Relaxed structures: SnGeTe2

Biaxial strain was applied to SnGeTe2 in the (001) plane. Positive strain is tensile. Indices refer to the conventional cell of the ordered crystal (Cm). On the cubic axes of the simpler crystal in which Ge and Sn aren't told apart, (001) is of the type {111}. The atoms and the rest of the lattice relaxed, so that the only stress is the imposed one.

SnGeTe2 (Cm), +0.75% biaxial strain in the (001) plane, relaxed in PBEsol (GPAW):
{"group": "Cm", "cell": {"a": 7.557, "b": 4.325, "c": 7.435, "beta": 109.67}, "sites": [["Ge", "2a", 0.4988, 0.5, 0.996], ["Sn", "2a", 0.4936, 0, 0.4961], ["Te", "2a", 0.216, 0.5, 0.2257], ["Te", "2a", 0.2286, 0, 0.7612]]}

SnGeTe2 (Cm), +1.5% biaxial strain in the (001) plane, relaxed in PBEsol (GPAW):
{"group": "Cm", "cell": {"a": 7.613, "b": 4.357, "c": 7.403, "beta": 109.96}, "sites": [["Ge", "2a", 0.4996, 0.5, 0.0044], ["Sn", "2a", 0.0057, 0.5, 0.5043], ["Te", "2a", 0.2726, 0.5, 0.2388], ["Te", "2a", 0.2852, 0, 0.7736]]}

SnGeTe2 (Cm), +2.25% biaxial strain in the (001) plane, relaxed in PBEsol (GPAW):
{"group": "Cm", "cell": {"a": 7.669, "b": 4.389, "c": 7.369, "beta": 110.22}, "sites": [["Ge", "2a", 0.0022, 0, 0.9958], ["Sn", "2a", 0.4952, 0, 0.4959], ["Te", "2a", 0.2136, 0.5, 0.2266], ["Te", "2a", 0.2261, 0, 0.7607]]}

SnGeTe2 (Cm), +2.25% biaxial strain in the (001) plane, other dimensions held, relaxed in PBEsol (GPAW):
{"group": "Cm", "cell": {"a": 7.669, "b": 4.389, "c": 7.487, "beta": 109.72}, "sites": [["Ge", "2a", 0.0038, 0, 0.9973], ["Sn", "2a", 0.4965, 0, 0.4973], ["Te", "2a", 0.2122, 0.5, 0.2252], ["Te", "2a", 0.2245, 0, 0.7592]]}
